Crystal record: AgSnFe2F9 (C2/c)

The starting structure is that of NaPbFe2F9 (C2/c), with Na replaced by Ag, and Pb replaced by Sn.

Method
VASP relaxed the atoms and the lattice in PBE+U, with PBE PAW potentials (F, Fe_pv, Ag, Sn_d), a 520 eV cutoff, Gaussian smearing of 0.05 eV, U = 5.3 eV on Fe d and 4×4×3 k-points along the computed cell's own vectors. r2SCAN was run once at that geometry, with no U, from the same starting spins. The spins are collinear and spin–orbit coupling is left out, so no moment has an orbital part. An atom's moment is the part within a sphere round it, so the atoms' moments needn't add up to the cell's. In a test, such moments on V to Ni lay typically 0.2 to 0.4 μB from measured ordered moments. In a test, a search of spin orders like the one below ended with antiparallel spins for three in four known antiferromagnets, and with parallel ones for seven in eight ferromagnets.

Computing times, on virtual CPUs of a shared Intel Xeon server
Method | k-points | Work | Runs | Total CPU time
PBE+U (VASP) | 4×4×3 | 1 cell of 26 atoms, relaxed | 6 | 4.7 h
r2SCAN (VASP) | 4×4×3 | 1 cell of 26 atoms, fixed geometry | 1 | 2.8 h
A total includes any relaxation, mostly from another method's geometry, and further runs for band edges, spin states, other properties or references, whose cells and meshes can differ.

The PBE+U formation energy is against the pure elements, each relaxed by the same method but with no U on Fe. It includes the fitted corrections of Wang et al. (2021) that the Materials Project uses: −0.462 eV for each F and −2.256 eV for each Fe. In a test on known compounds, such values lay typically 0.05 eV per atom from measured enthalpies, and over 0.18 in one case of ten. It doesn't show whether the crystal is stable against other compounds.

Structure
The crystal is monoclinic (C2/c). Its 26-atom cell in extended XYZ format, in Å:
26
Lattice="3.8625 -6.3102 -0.0914 3.8625 6.3102 -0.0914 -0.6597 0 7.6609" pbc="T T T"
F 3.987 -4.44 3.395
F 3.078 4.44 4.083
F 3.408 -4.44 0.252
F 3.657 4.44 7.226
F 3.698 5.932 1.824
F 3.368 -5.932 5.654
F 5.21 -2.397 1.962
F 1.855 2.397 5.516
F 2.185 -2.397 1.686
F 4.881 2.397 5.792
F 2.92 1.83 3.038
F 4.145 -1.83 4.44
F 4.475 1.83 0.61
F 2.59 -1.83 6.868
F 5.191 -0.501 7.191
F 1.874 0.501 0.287
F 1.544 -0.501 4.117
F 5.521 0.501 3.361
Fe -0.33 0 3.83
Fe 0 0 0
Fe 1.601 3.155 3.785
Fe 1.931 -3.155 -0.046
Ag 1.931 3.155 -0.046
Ag 1.601 -3.155 3.785
Sn 3.698 0.113 1.824
Sn 3.368 -0.113 5.654

Spin moments in μB, in the same order of atoms:
PBE+U: 0.01 0.01 −0.01 −0.01 0.00 0.00 −0.10 −0.10 0.10 0.10 −0.06 −0.06 0.06 0.06 −0.08 −0.08 0.08 0.08 4.41 −4.41 −4.40 4.40 −0.02 0.02 0.00 0.00
r2SCAN: 0.01 0.01 −0.01 −0.01 0.00 0.00 −0.13 −0.13 0.13 0.13 −0.07 −0.07 0.07 0.07 −0.10 −0.10 0.10 0.10 4.25 −4.25 −4.25 4.25 −0.03 0.03 0.00 0.00

Results
Net spin moment of the 26-atom cell: PBE+U gives 0.00 μB, r2SCAN gives 0.00 μB
Formation energy: PBE+U gives −2.422 eV/atom
Volume: PBE+U gives 14.33 Å³ per atom

In PBE+U the state given has antiparallel spins that cancel, and a gap at the computed k-points. Its spins started with sizes of 5 μB on Fe. The crystal was first relaxed from a start with parallel spins, and two other patterns of signs were then tried at that geometry. The lower lay 49 meV per atom of Fe below the first state, so it was relaxed in its turn and is the one given. The first had parallel spins, with a net moment of 20.00 μB for this cell. An order that wasn't tried may lie lower. The relaxation kept the symmetry of the atoms and their starting spins. Any distortions of under 0.02 Å were then averaged out.